Re2S2TeSe (P-4m2)

This crystal was modelled from ReSTe (F-43m) by making a 2 + 2 superlattice of Te and Se (001) planes.

The geometry is from r2SCAN (VASP, 450 eV cutoff) under symmetry constraints. Single-point runs followed with the hybrid HSE06 (VASP). Values from PBEsol (VASP) and the machine-learned potential PET-MAD-S 1.6 follow a separate relaxation.

Computing times, on virtual CPUs of a shared Intel Xeon server
Method | k-points | One run
r2SCAN (VASP) | 3×3×2 | not given
r2SCAN (GPAW) | 3×3×2 | 17 min on 8 CPUs
PBEsol (VASP) | 3×3×2 | not given
rSCAN (VASP) | 3×3×2 | not given
TASK (VASP) | 3×3×2 | not given
HSE06 (VASP) | 4×4×4 | not given
HSE12 (VASP) | 2×2×1 | not given
PET-MAD-S 1.6 | n/a | under 1 s on 1 CPU
One run is the wall time to compute the 24-atom cell from scratch, at fixed geometry with those k-points, plus any analysis of its bands, orbitals and charges, which differs between methods. HSE06 (VASP) takes its exact exchange from every second k-point along each axis.

Spin-orbit coupling is left out of the properties listed below, though the crystal holds Re and Te. The formation energy's elemental references include the S8 molecule.

The crystal is tetragonal, P-4m2 (No. 115), with a = 7.034 Å, c = 9.876 Å. Its sites are S 4j (0, 0.241, 0.389), 4k (0.263, 1/2, 0.125); Se 4k (1/2, 0.267, 0.380); Te 4j (0.250, 0, 0.125); Re 4k (0.203, 1/2, 0.357), 4j (0, 0.305, 0.157).

At 0 K, PET-MAD-S 1.6 finds no imaginary vibration at the zone centre.

Property | Method and value
Band gap (eV) | r2SCAN gives 0.26, HSE06 gives 0.65, PBEsol gives 0.09
Formation energy (eV/atom) | r2SCAN gives −0.495, PBEsol gives −0.466, PET-MAD-S 1.6 gives −0.536
Volume per atom (Å³) | r2SCAN gives 20.36, PBEsol gives 19.76, PET-MAD-S 1.6 gives 20.07
Bulk modulus (GPa) | PET-MAD-S 1.6 gives 87